Relaxed structures: CdZn3S4

Shear strain was applied to CdZn3S4 between [0001] and [11-20]. The strain is the decrease of the right angle between them, in hundredths of a radian. Indices refer to the conventional cell of the ordered crystal (P3m1). Only the atoms relaxed in the strained cells.

CdZn3S4 (P3m1), relaxed in PBE (GPAW):
{"group": "P3m1", "cell": {"a": 3.919, "c": 12.939}, "sites": [["Cd", "1a", 0, 0, 0.5038], ["S", "1a", 0, 0, 0.1821], ["S", "1a", 0, 0, 0.7005], ["S", "1b", "1/3", "2/3", 0.4218], ["S", "1c", "2/3", "1/3", 0.9418], ["Zn", "1a", 0, 0, 0.0001], ["Zn", "1b", "1/3", "2/3", 0.2403], ["Zn", "1c", "2/3", "1/3", 0.7595]]}

CdZn3S4 (P3m1), +2.25% shear strain between [0001] and [11-20], relaxed in PBE (GPAW):
8
Lattice="0.022 1.9594 -3.3937 0.022 1.9594 3.3937 12.9394 0.1456 0" pbc="T T T"
Zn 9.85 2.082 -1.132
S 12.209 2.107 -1.132
S 9.063 0.125 0
Zn 0.046 3.916 -0.001
S 2.401 3.943 0
Cd 6.564 3.969 0.001
Zn 3.131 1.98 1.132
S 5.48 2.018 1.133

CdZn3S4 (P3m1), +4.5% shear strain between [0001] and [11-20], relaxed in PBE (GPAW):
8
Lattice="0.0441 1.9594 -3.3937 0.0441 1.9594 3.3937 12.9394 0.2912 0" pbc="T T T"
Zn 9.871 2.205 -1.134
S 12.231 2.254 -1.136
S 9.062 0.25 -0.001
Zn 0.09 3.914 -0.004
S 2.445 3.966 0
Cd 6.608 4.019 0.005
Zn 3.154 2.001 1.133
S 5.503 2.077 1.137

CdZn3S4 (P3m1), +6.75% shear strain between [0001] and [11-20], relaxed in PBE (GPAW):
8
Lattice="0.0661 1.9594 -3.3937 0.0661 1.9594 3.3937 12.9394 0.4369 0" pbc="T T T"
Zn 9.893 2.33 -1.139
S 12.253 2.402 -1.141
S 9.061 0.378 -0.004
Zn 0.133 3.911 -0.008
S 2.489 3.99 0.001
Cd 6.653 4.067 0.013
Zn 3.176 2.021 1.134
S 5.526 2.134 1.145
